Relaxed structures: Mg3PtAl3Ge2

Films of Mg3PtAl3Ge2 with (10-10) faces were cut to different thicknesses. Each has the bulk's composition, and bare surfaces. Indices refer to the conventional cell of the ordered crystal (P-62m). The in-plane lattice was held at the bulk's, and all atoms relaxed.

Mg3PtAl3Ge2 (P-62m), relaxed in PBEsol:
{"group": "P-62m", "cell": {"a": 6.739, "c": 3.997}, "sites": [["Al", "3g", 0, 0.2427, 0.5], ["Ge", "2d", "1/3", "2/3", 0.5], ["Mg", "3f", 0, 0.5978, 0], ["Pt", "1a", 0, 0, 0]]}

Mg3PtAl3Ge2 (P-62m), relaxed in r2SCAN+SOC:
{"group": "P-62m", "cell": {"a": 6.735, "c": 4.006}, "sites": [["Al", "3g", 0, 0.2423, 0.5], ["Ge", "2d", "1/3", "2/3", 0.5], ["Mg", "3f", 0, 0.5983, 0], ["Pt", "1a", 0, 0, 0]]}

The (10-10) surface of Mg3PtAl3Ge2 (P-62m), 5.8 Å film, relaxed in r2SCAN:
9
Lattice="4.0132 0 0 0 6.7345 0 0 0 17.6944" pbc="T T F"
Mg 0 4.978 6.674
Ge 2.007 6.713 6.682
Al 2.007 2.368 7.504
Mg 0 0.528 8.847
Pt 0 3.306 8.847
Al 2.007 5.087 8.847
Al 2.007 2.368 10.19
Mg 0 4.978 11.02
Ge 2.007 6.713 11.013

The (10-10) surface of Mg3PtAl3Ge2 (P-62m), 5.8 Å film, relaxed in PBEsol:
9
Lattice="3.9972 0 0 0 6.7391 0 0 0 17.6944" pbc="T T F"
Mg 0 4.953 6.658
Ge 1.999 6.72 6.671
Al 1.999 2.384 7.49
Mg 0 0.539 8.847
Pt 0 3.316 8.847
Al 1.999 5.096 8.847
Al 1.999 2.384 10.205
Mg 0 4.953 11.037
Ge 1.999 6.72 11.023

The (10-10) surface of Mg3PtAl3Ge2 (P-62m), 5.8 Å film, relaxed in r2SCAN+SOC:
9
Lattice="4.0061 0 0 0 6.7356 0 0 0 17.6944" pbc="T T F"
Mg 0 4.977 6.675
Ge 2.003 6.715 6.684
Al 2.003 2.37 7.505
Mg 0 0.53 8.847
Pt 0 3.307 8.847
Al 2.003 5.085 8.847
Al 2.003 2.37 10.189
Mg 0 4.977 11.019
Ge 2.003 6.715 11.011

The (10-10) surface of Mg3PtAl3Ge2 (P-62m), 11.7 Å film, relaxed in r2SCAN:
18
Lattice="4.0132 0 0 0 6.7345 0 0 0 23.5309" pbc="T T F"
Mg 0 4.985 6.645
Ge 2.007 6.728 6.777
Al 2.007 2.391 7.508
Pt 0 3.342 8.745
Mg 0 0.599 8.833
Al 2.007 5.041 8.818
Al 2.007 2.548 10.24
Ge 2.007 6.72 10.844
Mg 0 4.686 11.123
Mg 0 1.319 12.408
Ge 2.007 3.353 12.687
Al 2.007 5.916 13.29
Al 2.007 1.674 14.713
Mg 0 3.966 14.698
Pt 0 6.709 14.786
Al 2.007 5.758 16.023
Ge 2.007 3.361 16.754
Mg 0 1.617 16.886

The (10-10) surface of Mg3PtAl3Ge2 (P-62m), 11.7 Å film, relaxed in PBEsol:
18
Lattice="3.9972 0 0 0 6.7391 0 0 0 23.5309" pbc="T T F"
Mg 0 4.965 6.632
Ge 1.999 6.733 6.768
Al 1.999 2.403 7.493
Mg 0 0.602 8.828
Pt 0 3.348 8.751
Al 1.999 5.049 8.819
Al 1.999 2.549 10.239
Ge 1.999 6.725 10.843
Mg 0 4.693 11.131
Mg 0 1.323 12.4
Ge 1.999 3.355 12.687
Al 1.999 5.918 13.292
Al 1.999 1.679 14.712
Mg 0 3.971 14.703
Pt 0 6.717 14.78
Al 1.999 5.772 16.038
Ge 1.999 3.363 16.762
Mg 0 1.596 16.899

The (10-10) surface of Mg3PtAl3Ge2 (P-62m), 11.7 Å film, relaxed in r2SCAN+SOC:
18
Lattice="4.0061 0 0 0 6.7356 0 0 0 23.5309" pbc="T T F"
Mg 0 4.986 6.647
Ge 2.003 6.728 6.78
Al 2.003 2.392 7.509
Pt 0 3.342 8.744
Mg 0 0.6 8.832
Al 2.003 5.04 8.818
Al 2.003 2.549 10.24
Ge 2.003 6.721 10.844
Mg 0 4.686 11.122
Mg 0 1.318 12.409
Ge 2.003 3.353 12.686
Al 2.003 5.917 13.291
Al 2.003 1.672 14.712
Mg 0 3.968 14.698
Pt 0 6.71 14.787
Al 2.003 5.76 16.022
Ge 2.003 3.361 16.751
Mg 0 1.618 16.884

The (10-10) surface of Mg3PtAl3Ge2 (P-62m), 17.5 Å film, relaxed in r2SCAN:
27
Lattice="4.0132 0 0 0 6.7345 0 0 0 29.3673" pbc="T T F"
Mg 0 4.986 6.645
Ge 2.007 6.726 6.77
Al 2.007 2.394 7.513
Mg 0 0.594 8.827
Pt 0 3.344 8.766
Al 2.007 5.043 8.817
Al 2.007 2.542 10.251
Ge 2.007 6.724 10.817
Mg 0 4.715 11.148
Mg 0 1.333 12.354
Ge 2.007 3.369 12.716
Al 2.007 5.912 13.27
Al 2.007 1.63 14.684
Mg 0 4.031 14.684
Pt 0 6.727 14.684
Al 2.007 5.912 16.097
Ge 2.007 3.369 16.651
Mg 0 1.333 17.014
Mg 0 4.715 18.219
Ge 2.007 6.724 18.55
Al 2.007 2.542 19.116
Mg 0 0.594 20.54
Pt 0 3.344 20.602
Al 2.007 5.043 20.551
Al 2.007 2.394 21.854
Ge 2.007 6.726 22.598
Mg 0 4.986 22.722

The (10-10) surface of Mg3PtAl3Ge2 (P-62m), 17.5 Å film, relaxed in PBEsol:
27
Lattice="3.9972 0 0 0 6.7391 0 0 0 29.3673" pbc="T T F"
Mg 0 4.964 6.627
Ge 1.999 6.731 6.753
Al 1.999 2.406 7.493
Mg 0 0.597 8.817
Pt 0 3.348 8.768
Al 1.999 5.049 8.813
Al 1.999 2.542 10.244
Ge 1.999 6.729 10.813
Mg 0 4.724 11.146
Mg 0 1.333 12.346
Ge 1.999 3.371 12.714
Al 1.999 5.918 13.266
Al 1.999 1.635 14.684
Mg 0 4.035 14.684
Pt 0 6.733 14.684
Al 1.999 5.918 16.101
Ge 1.999 3.371 16.654
Mg 0 1.333 17.021
Mg 0 4.724 18.221
Ge 1.999 6.729 18.555
Al 1.999 2.542 19.124
Mg 0 0.597 20.55
Pt 0 3.348 20.6
Al 1.999 5.049 20.554
Al 1.999 2.406 21.874
Ge 1.999 6.731 22.614
Mg 0 4.964 22.74

The (10-10) surface of Mg3PtAl3Ge2 (P-62m), 17.5 Å film, relaxed in r2SCAN+SOC:
27
Lattice="4.0061 0 0 0 6.7356 0 0 0 29.3673" pbc="T T F"
Mg 0 4.987 6.647
Ge 2.003 6.729 6.768
Al 2.003 2.395 7.514
Mg 0 0.596 8.828
Pt 0 3.345 8.765
Al 2.003 5.042 8.816
Al 2.003 2.543 10.25
Ge 2.003 6.725 10.817
Mg 0 4.716 11.145
Mg 0 1.33 12.354
Ge 2.003 3.369 12.716
Al 2.003 5.915 13.271
Al 2.003 1.628 14.684
Mg 0 4.034 14.684
Pt 0 6.728 14.684
Al 2.003 5.915 16.096
Ge 2.003 3.369 16.652
Mg 0 1.33 17.014
Mg 0 4.716 18.223
Ge 2.003 6.725 18.55
Al 2.003 2.543 19.118
Mg 0 0.596 20.539
Pt 0 3.345 20.603
Al 2.003 5.042 20.551
Al 2.003 2.395 21.853
Ge 2.003 6.729 22.599
Mg 0 4.987 22.721
